Relaxed structures: Sc2GaN3

In Sc2GaN3, every Sc atom was replaced by Al or In. Each began in the structure of Sc2GaN3, and the atoms and the lattice relaxed within its symmetry.

Sc2GaN3 (I4/mmm), relaxed in rev-vdW-DF2 (CP2K):
{"group": "I4/mmm", "cell": {"a": 3.147, "c": 13.254}, "sites": [["Ga", "2a", 0, 0, 0], ["N", "2b", 0, 0, 0.5], ["N", "4e", 0, 0, 0.1649], ["Sc", "4e", 0, 0, 0.3366]]}

Al2GaN3 (I4/mmm), relaxed in LDA (VASP):
{"group": "I4/mmm", "cell": {"a": 2.884, "c": 12.253}, "sites": [["Al", "4e", 0, 0, 0.3325], ["Ga", "2a", 0, 0, 0], ["N", "2b", 0, 0, 0.5], ["N", "4e", 0, 0, 0.1693]]}

Al2GaN3 (I4/mmm), relaxed in rev-vdW-DF2 (CP2K):
{"group": "I4/mmm", "cell": {"a": 2.926, "c": 12.439}, "sites": [["Al", "4e", 0, 0, 0.3322], ["Ga", "2a", 0, 0, 0], ["N", "2b", 0, 0, 0.5], ["N", "4e", 0, 0, 0.1698]]}

In2GaN3 (I4/mmm), unstable to distortion according to a learned potential, relaxed in r2SCAN (VASP):
{"group": "I4/mmm", "cell": {"a": 3.222, "c": 13.545}, "sites": [["Ga", "2a", 0, 0, 0], ["In", "4e", 0, 0, 0.3375], ["N", "2b", 0, 0, 0.5], ["N", "4e", 0, 0, 0.1586]]}

In2GaN3 (I4/mmm), unstable to distortion according to a learned potential, relaxed in LDA (VASP):
{"group": "I4/mmm", "cell": {"a": 3.189, "c": 13.412}, "sites": [["Ga", "2a", 0, 0, 0], ["In", "4e", 0, 0, 0.3372], ["N", "2b", 0, 0, 0.5], ["N", "4e", 0, 0, 0.1585]]}

In2GaN3 (I4/mmm), unstable to distortion according to a learned potential, relaxed in rev-vdW-DF2 (CP2K):
{"group": "I4/mmm", "cell": {"a": 3.26, "c": 13.707}, "sites": [["Ga", "2a", 0, 0, 0], ["In", "4e", 0, 0, 0.3374], ["N", "2b", 0, 0, 0.5], ["N", "4e", 0, 0, 0.1585]]}

Al2GaN3 (I4/mmm), held on the lattice of Sc2GaN3, relaxed in r2SCAN (VASP):
{"group": "I4/mmm", "cell": {"a": 3.148, "c": 13.196}, "sites": [["Al", "4e", 0, 0, 0.3306], ["Ga", "2a", 0, 0, 0], ["N", "2b", 0, 0, 0.5], ["N", "4e", 0, 0, 0.1708]]}

Al2GaN3 (I4/mmm), held on the lattice of Sc2GaN3, relaxed in PBEsol (Quantum ESPRESSO):
{"group": "I4/mmm", "cell": {"a": 3.121, "c": 13.136}, "sites": [["Al", "4e", 0, 0, 0.3315], ["Ga", "2a", 0, 0, 0], ["N", "2b", 0, 0, 0.5], ["N", "4e", 0, 0, 0.1701]]}

Al2GaN3 (I4/mmm), held on the lattice of Sc2GaN3, relaxed in LDA (VASP):
{"group": "I4/mmm", "cell": {"a": 3.1, "c": 13.045}, "sites": [["Al", "4e", 0, 0, 0.3318], ["Ga", "2a", 0, 0, 0], ["N", "2b", 0, 0, 0.5], ["N", "4e", 0, 0, 0.1699]]}

Al2GaN3 (I4/mmm), held on the lattice of Sc2GaN3, relaxed in rev-vdW-DF2 (CP2K):
{"group": "I4/mmm", "cell": {"a": 3.147, "c": 13.255}, "sites": [["Al", "4e", 0, 0, 0.331], ["Ga", "2a", 0, 0, 0], ["N", "2b", 0, 0, 0.5], ["N", "4e", 0, 0, 0.1709]]}
